Relaxed structures: TiWN

Films of TiWN with (110) faces were cut to different thicknesses. Each has the bulk's composition, and bare surfaces. The in-plane lattice was held at the bulk's, and all atoms relaxed.

TiWN (I41md), relaxed in r2SCAN:
{"group": "I4_1md", "cell": {"a": 4.24, "c": 7.936}, "sites": [["N", "4a", 0, 0, 0.4997], ["Ti", "4a", 0, 0, 0.2365], ["W", "4a", 0, 0, 0.7637]]}

TiWN (I41md), relaxed in r2SCAN+SOC:
{"group": "I4_1md", "cell": {"a": 4.24, "c": 7.936}, "sites": [["N", "4a", 0, 0, 0.4997], ["Ti", "4a", 0, 0, 0.2367], ["W", "4a", 0, 0, 0.7636]]}

The (110) surface of TiWN (I41md), 4.5 Å film, relaxed in r2SCAN:
9
Lattice="4.9737 0.02 0 -1.378 4.779 0 0 0 15.9761" pbc="T T F"
Ti 4.906 0.095 6.535
N 3.386 1.198 6.482
W 1.818 2.299 6.725
W 2.406 0.071 7.988
Ti -0.594 2.319 7.988
N 2.707 3.591 7.988
W 0.102 0.009 9.251
Ti 1.707 2.443 9.441
N 0.222 3.593 9.494

The (110) surface of TiWN (I41md), 4.5 Å film, relaxed in PBEsol:
9
Lattice="4.9636 -0.0008 0 -1.3951 4.7635 0 0 0 15.9761" pbc="T T F"
Ti 4.888 0.066 6.541
N 3.377 1.18 6.484
W 1.803 2.272 6.728
W 2.421 0.045 7.988
Ti -0.629 2.33 7.988
N 2.686 3.565 7.988
W 0.11 0.012 9.248
Ti 1.699 2.435 9.435
N 0.205 3.572 9.492

The (110) surface of TiWN (I41md), 4.5 Å film, relaxed in r2SCAN+SOC:
9
Lattice="4.9738 0.0199 0 -1.3781 4.7791 0 0 0 15.9761" pbc="T T F"
Ti 4.902 0.089 6.534
N 3.389 1.2 6.481
W 1.823 2.3 6.72
W 2.405 0.071 7.988
Ti -0.596 2.32 7.988
N 2.704 3.594 7.988
W 0.102 0.004 9.256
Ti 1.711 2.449 9.442
N 0.22 3.589 9.495

The (110) surface of TiWN (I41md), 6.0 Å film, relaxed in r2SCAN:
12
Lattice="4.9737 0.02 0 -1.378 4.779 0 0 0 17.4641" pbc="T T F"
N 3.365 1.147 6.435
Ti 4.883 0.054 6.535
W 1.88 2.329 6.723
Ti -0.566 2.38 7.9
W 2.389 0.086 7.987
N 2.7 3.632 7.977
W 4.876 0.096 9.477
N 0.213 3.622 9.487
Ti 1.921 2.39 9.565
W -0.606 2.319 10.741
Ti 2.396 0.044 10.929
N 0.879 1.137 11.029

The (110) surface of TiWN (I41md), 6.0 Å film, relaxed in PBEsol:
12
Lattice="4.9636 -0.0008 0 -1.3951 4.7635 0 0 0 17.4641" pbc="T T F"
Ti 4.873 0.042 6.541
N 3.359 1.139 6.454
W 1.852 2.297 6.74
Ti -0.599 2.385 7.921
W 2.409 0.055 7.995
N 2.689 3.606 7.974
W 4.89 0.055 9.469
Ti 1.883 2.384 9.543
N 0.207 3.607 9.49
W -0.63 2.297 10.724
Ti 2.391 0.043 10.923
N 0.877 1.139 11.01

The (110) surface of TiWN (I41md), 6.0 Å film, relaxed in r2SCAN+SOC:
12
Lattice="4.9738 0.0199 0 -1.3781 4.7791 0 0 0 17.4641" pbc="T T F"
N 3.369 1.153 6.441
Ti 4.882 0.055 6.534
W 1.879 2.329 6.718
Ti -0.567 2.379 7.902
W 2.389 0.083 7.985
N 2.7 3.63 7.976
W 4.876 0.093 9.479
N 0.213 3.62 9.488
Ti 1.92 2.389 9.562
W -0.608 2.32 10.746
Ti 2.395 0.045 10.93
N 0.882 1.143 11.023

The (110) surface of TiWN (I41md), 7.4 Å film, relaxed in r2SCAN:
15
Lattice="4.9737 0.02 0 -1.378 4.779 0 0 0 18.9521" pbc="T T F"
N 3.363 1.141 6.431
Ti 3.464 4.798 6.497
W 1.868 2.308 6.719
Ti -0.58 2.341 7.922
W 2.404 0.04 7.978
N 2.725 3.618 7.98
W 4.857 0.108 9.476
Ti 1.834 2.372 9.476
N 0.175 3.616 9.476
N 0.889 1.167 10.972
W 4.232 2.48 10.974
Ti 1.186 4.698 11.03
W 1.905 2.358 12.233
Ti -0.036 0.127 12.455
N 3.445 1.251 12.521

The (110) surface of TiWN (I41md), 7.4 Å film, relaxed in PBEsol:
15
Lattice="4.9636 -0.0008 0 -1.3951 4.7635 0 0 0 18.9521" pbc="T T F"
N 3.354 1.126 6.447
Ti 4.838 0.01 6.516
W 1.848 2.28 6.736
Ti -0.615 2.349 7.939
W 2.418 0.018 7.993
N 2.704 3.593 7.987
W 4.87 0.07 9.476
Ti 1.808 2.363 9.476
N 0.165 3.594 9.476
N 0.88 1.158 10.965
W 4.231 2.437 10.959
Ti 1.141 4.693 11.014
W 1.9 2.349 12.216
Ti 4.918 0.116 12.437
N 3.43 1.227 12.505

The (110) surface of TiWN (I41md), 7.4 Å film, relaxed in r2SCAN+SOC:
15
Lattice="4.9738 0.0199 0 -1.3781 4.7791 0 0 0 18.9521" pbc="T T F"
N 3.367 1.148 6.435
Ti 4.841 0.019 6.496
W 1.868 2.31 6.714
Ti -0.582 2.341 7.924
W 2.403 0.039 7.975
N 2.724 3.616 7.98
W 4.86 0.105 9.476
Ti 1.836 2.371 9.476
N 0.177 3.614 9.476
N 0.89 1.169 10.973
W 4.233 2.482 10.977
Ti 1.186 4.7 11.028
W 1.904 2.357 12.238
Ti -0.037 0.128 12.456
N 3.44 1.246 12.518

The (110) surface of TiWN (I41md), 8.9 Å film, relaxed in r2SCAN:
18
Lattice="4.9737 0.02 0 -1.378 4.779 0 0 0 20.4402" pbc="T T F"
N 3.383 1.154 6.427
Ti 4.867 0.034 6.494
W 1.887 2.319 6.71
Ti -0.562 2.346 7.908
W 2.403 0.069 7.972
N 2.731 3.632 7.967
W 4.881 0.093 9.472
Ti 1.853 2.388 9.482
N 0.19 3.6 9.476
N 0.879 1.211 10.964
W 4.192 2.483 10.968
Ti 1.164 4.777 10.958
N 3.42 1.243 12.473
W 1.714 2.459 12.468
Ti -1.251 4.736 12.532
W 1.198 4.709 13.73
Ti 4.178 2.423 13.947
N 2.694 3.544 14.013

The (110) surface of TiWN (I41md), 8.9 Å film, relaxed in PBEsol:
18
Lattice="4.9636 -0.0008 0 -1.3951 4.7635 0 0 0 20.4402" pbc="T T F"
N 3.372 1.135 6.444
Ti 4.858 0.019 6.515
W 1.867 2.286 6.735
Ti -0.6 2.352 7.93
W 2.424 0.042 7.997
N 2.715 3.606 7.98
W 4.892 0.062 9.478
Ti 1.821 2.389 9.485
N 0.176 3.585 9.481
Ti 2.519 0.007 10.956
N 0.874 1.204 10.959
W 4.195 2.444 10.962
W 1.726 2.424 12.443
N 3.412 1.224 12.46
Ti -1.298 4.734 12.511
W 1.169 4.668 13.705
Ti 4.161 2.401 13.926
N 2.675 3.516 13.996

The (110) surface of TiWN (I41md), 8.9 Å film, relaxed in r2SCAN+SOC:
18
Lattice="4.9738 0.0199 0 -1.3781 4.7791 0 0 0 20.4402" pbc="T T F"
N 3.384 1.162 6.433
Ti 4.863 0.034 6.491
W 1.884 2.323 6.704
Ti -0.562 2.348 7.913
W 2.403 0.067 7.97
N 2.73 3.63 7.966
W 4.883 0.09 9.47
Ti 1.854 2.384 9.483
N 0.193 3.599 9.478
N 0.882 1.209 10.962
W 4.194 2.48 10.97
Ti 1.165 4.774 10.957
N 3.419 1.24 12.475
W 1.714 2.456 12.47
Ti -1.251 4.738 12.527
W 1.195 4.712 13.736
Ti 4.174 2.424 13.949
N 2.695 3.551 14.007
